Crystal record: Si8Ge5CSn2 (Pm)

This crystal was derived from Si4C3Sn (R3m; itself made from Si by substitution) by replacing 83.3% of the C by Ge in an ordered pattern.

Method
The geometry is from r2SCAN (VASP, 520 eV cutoff) under symmetry constraints. Values from PBEsol (GPAW) and the machine-learned potential PET-OMat-S follow a separate relaxation.

Computing times, on virtual CPUs of a shared AMD EPYC server
Method | k-points | One run
r2SCAN (VASP) | 10×6×3 | not given
r2SCAN (GPAW) | 10×6×3 | 9.3 min on 8 CPUs
PBEsol (GPAW) | 10×6×3 | 3.6 min on 8 CPUs
SCAN+rVV10 (VASP) | 10×6×3 | not given
HSE06 (VASP) | 5×3×2 | not given
PET-OMat-S | n/a | under 1 s on 1 CPU
One run is the wall time to compute the 16-atom cell from scratch, at fixed geometry with those k-points, plus any analysis of its bands, orbitals and charges, which differs between methods.

The formation energy's elemental references include diamond-cubic C. The density of states is a broadened average over interpolated bands, and can be 20% or more from the value at the Fermi level itself.

Properties
Method | Formation energy (eV/atom) | Volume per atom (Å³) | Bulk modulus (GPa) | Density of states within 0.4 eV of E_F (states/eV per atom)
r2SCAN | 0.231 | 21.10 | n/a | 0.10
PBEsol | 0.220 | 21.03 | n/a | 0.14
PET-OMat-S | 0.227 | 21.53 | 70 | n/a

It has no band gap in r2SCAN. The tight-binding model GFN1-xTB has no result, as it relaxes the crystal to another structure.

Stability
At 0 K, PET-OMat-S finds no imaginary vibration in a supercell of 64 atoms. In r2SCAN it is unstable against its elements.

Structure
The crystal is monoclinic (Pm). Its primitive cell in extended XYZ format, in Å:
16
Lattice="3.9056 0 0 0 -6.7201 0.0026 0 2.2457 -12.8665" pbc="T T T"
Ge 1.953 -5.623 -1.821
Ge 0 -0.053 -4.808
Ge 1.953 -3.319 -4.765
Ge 1.953 1.048 -11.127
Ge 0 -2.158 -11.091
C 0 -2.184 -1.825
Si 0 -0.279 -2.416
Si 1.953 -3.087 -2.358
Si 0 -4.483 -5.549
Si 1.953 -1.12 -5.659
Si 1.953 1.103 -8.732
Si 0 -2.218 -8.722
Si 0 -4.481 -7.952
Si 1.953 -1.122 -7.973
Sn 0 0.033 -12.436
Sn 1.953 -3.369 -12.111